Crystal record: BaLiSn (P63/mmc)

This crystal was derived from BaCuSn (P63/mmc) by replacing Cu by Li.

We optimised the atoms and lattice with plane-wave PBEsol in our DFT code, keeping the symmetry. For comparison we relaxed it with the hybrid HSE06 (our DFT code).

Computing times, on virtual CPUs of a shared AMD EPYC server
Method | k-points | One run
PBEsol (our DFT code) | 9×9×4 | 28 s on 1 CPU
MS-PBEl (VASP) | 9×9×4 | not given
r2SCAN (our DFT code) | 9×9×4 | 32 s on 1 CPU
HSE06 (our DFT code) | 7×7×3 | 53 s on 2 CPUs
HSEsol+SOC (our DFT code) | 7×7×3 | 94 s on 8 CPUs
One run is the wall time to compute the 6-atom cell from scratch, at fixed geometry with those k-points, plus any analysis of its bands, orbitals and charges, which differs between methods.

The cell's proportions changed by 47% as it relaxed. A machine-learned potential finds that this structure, once disturbed, distorts and gains at least 42 meV per atom. The plasma energy is the unscreened one, from the bands' slopes on the Fermi surface, which was sampled on a fine grid of its own, and not on the k-mesh. It is not the plasmon's energy, which is shifted by transitions between bands. Among metals that have been measured, Drude fits to optical data mostly come within 10% of such values for simple and noble metals. They are up to about 40% lower for transition metals and their compounds, and lower still for strongly correlated ones. The mean over directions is a root mean square. The product ρλ of resistivity and mean free path follows from the Fermi surface alone, which was sampled on a fine grid of its own, and not on the k-mesh. It assumes one mean free path λ for all electrons, and gives neither ρ nor λ by itself. The smaller it is, the less resistivity a thin film's or wire's surfaces add. As a guide to real films it is rough: among metals that have been measured, fits to resistivity against thickness match it for some, and are larger for most, at times tenfold. The mean over directions is a harmonic one, and can be far from the value in any one direction: here the values in the basal plane and along c differ by a factor of up to 2.3. HSE06 tends to make a metal's bands too wide and its moments too large, so a GGA is often nearer to measurement.

The crystal is hexagonal (P63/mmc). Its primitive cell in fractional coordinates:
a, b, c = 5.194, 5.194, 7.915 Å; α, β, γ = 90°, 90°, 120°
Li 0.3333 0.6667 0.25
Li 0.6667 0.3333 0.75
Sn 0.3333 0.6667 0.75
Sn 0.6667 0.3333 0.25
Ba 0 0 0
Ba 0 0 0.5

At 0 K, PBEsol finds a vibration that is very soft or unstable, though r2SCAN in our DFT code finds no imaginary vibration at the zone centre.

Property | Method and value
Formation energy (eV/atom) | PBEsol gives −0.482, HSE06 gives −0.483
Volume per atom (Å³) | PBEsol gives 30.82, HSE06 gives 32.97
Drude plasma energy (mean over directions), in eV | PBEsol gives 3.06
Resistivity times mean free path, ρλ (mean over directions), in 10⁻¹⁶ Ω m² | PBEsol gives 17.5

It has no band gap in PBEsol, and the states at the Fermi level are mainly Sn p. It has none in HSE06 or HSEsol+SOC either.